Relaxed structures: NaCoO2

In NaCoO2, every Na atom was replaced by Li or Ag. Each began in the structure of NaCoO2, and the atoms and the lattice relaxed within its symmetry.

NaCoO2 (R-3m), relaxed in PBE+U (GPAW):
{"group": "R-3m", "cell": {"a": 2.92, "c": 15.783}, "sites": [["Co", "3b", 0, 0, 0.5], ["Na", "3a", 0, 0, 0], ["O", "6c", 0, 0, 0.2302]]}

NaCoO2 (R-3m), relaxed in LAK (VASP):
{"group": "R-3m", "cell": {"a": 2.917, "c": 15.54}, "sites": [["Co", "3b", 0, 0, 0.5], ["Na", "3a", 0, 0, 0], ["O", "6c", 0, 0, 0.2313]]}

LiCoO2 (R-3m), relaxed in PBE+U (GPAW):
{"group": "R-3m", "cell": {"a": 2.846, "c": 14.247}, "sites": [["Co", "3b", 0, 0, 0.5], ["Li", "3a", 0, 0, 0], ["O", "6c", 0, 0, 0.2394]]}

AgCoO2 (R-3m), unstable to distortion according to a learned potential, relaxed in PBE+U (GPAW):
{"group": "R-3m", "cell": {"a": 2.88, "c": 18.033}, "sites": [["Ag", "3a", 0, 0, 0], ["Co", "3b", 0, 0, 0.5], ["O", "6c", 0, 0, 0.2221]]}

AgCoO2 (R-3m), unstable to distortion according to a learned potential, relaxed in LAK (VASP):
{"group": "R-3m", "cell": {"a": 2.903, "c": 17.922}, "sites": [["Ag", "3a", 0, 0, 0], ["Co", "3b", 0, 0, 0.5], ["O", "6c", 0, 0, 0.2222]]}

AgCoO2 (R-3m), unstable to distortion according to a learned potential, relaxed in LDA (CP2K):
{"group": "R-3m", "cell": {"a": 2.775, "c": 18.213}, "sites": [["Ag", "3a", 0, 0, 0], ["Co", "3b", 0, 0, 0.5], ["O", "6c", 0, 0, 0.2198]]}

AgCoO2 (R-3m), held on the lattice of NaCoO2, relaxed in PBE+U (GPAW):
{"group": "R-3m", "cell": {"a": 2.92, "c": 15.783}, "sites": [["Ag", "3a", 0, 0, 0], ["Co", "3b", 0, 0, 0.5], ["O", "6c", 0, 0, 0.2253]]}
